Crystal record: TiSnSe2Te2 (P2/m)

The starting structure is that of ZrTiSe4 (P2/m), with Zr replaced by Sn and half of the Se replaced by Te in one ordered arrangement.

How was it computed?
The geometry is from rVV10 (our DFT code, 420 eV cutoff) under symmetry constraints. Single-point runs followed with the hybrid HSE06+D3(BJ) (VASP) and MGGAC (VASP).

Computing times, on virtual CPUs of a shared AMD EPYC server
Method | k-points | One run
rVV10 (our DFT code) | 5×10×6 | 61 s on 1 CPU
MGGAC (VASP) | 5×10×6 | not given
r2SCAN+D3(BJ) (our DFT code) | 5×10×6 | 53 s on 1 CPU
HSE06+D3(BJ) (VASP) | 4×8×6 | not given
HSE06+D3(BJ) (our DFT code) | 4×8×5 | 68 s on 4 CPUs
PBEsol+DMFT (w2dynamics) | 10×6×6 | not given
One run is the wall time to compute the 6-atom cell from scratch, at fixed geometry with those k-points, plus any analysis of its bands, orbitals and charges, which differs between methods. HSE06+D3(BJ) (VASP) takes its exact exchange from every second k-point along each axis. DMFT's k-points and times are for primitive cells, which can have fewer atoms, and one run covers its bands and all the iterations of its loop.

HSE06+D3(BJ) tends to make a metal's bands too wide and its moments too large, so a GGA is often nearer to measurement. MGGAC is a meta-GGA whose exchange comes from a model hole and depends on the kinetic energy density alone. The density of states is a broadened average over interpolated bands, and can be 20% or more from the value at the Fermi level itself. The geometry comes from the rVV10 functional, which tends to make lattice constants too large, by up to about 3%.

Where are the atoms?
The crystal is monoclinic (P2/m). Its primitive cell in JSON:
{"lattice_angstrom": [[7.2385, 0.0, -0.0262], [0.0, 3.746, 0.0], [-0.0599, 0.0, 6.2302]], "species": ["Ti", "Se", "Se", "Sn", "Te", "Te"], "fractional": [[0.0, 0.0, 0.0], [0.1507, 0.5, 0.7726], [0.8493, 0.5, 0.2274], [0.5, 0.5, 0.0], [0.3001, 0.0, 0.2976], [0.6999, 0.0, 0.7024]]}

What does the calculation predict?
Property | Method and value
Formation energy (eV/atom) | rVV10 gives −0.498
Volume per atom (Å³) | rVV10 gives 28.15
Bulk modulus (GPa) | rVV10 gives 35
Density of states at E_F (states/eV per atom) | rVV10 gives 0.53, HSE06+D3(BJ) gives 0.27, MGGAC gives 0.34

It has no band gap in rVV10, and the states at the Fermi level are mainly Te p, Se p and Ti d. It has none in HSE06+D3(BJ) either. The hybrid HSE06+D3(BJ) in our DFT code disagrees on the volume per atom, giving 25.36 Å³. Local-orbital LDA in the program CP2K disagrees on the volume per atom, giving 25.64 Å³. Dynamical mean-field theory (PBEsol+DMFT in w2dynamics; U = 3.7 eV and J = 0.57 eV on Ti d; a static U of 3 eV on Se p and 2 eV on Te p) describes the paramagnet at 600 K. Such results depend on U and J, and some true Mott insulators stay metals. The paramagnet is a Fermi liquid. It has a mass enhancement of 1.0 and no large unscreened d moment.

What is known of its stability?
At 0 K, rVV10 finds no imaginary vibration at the zone centre.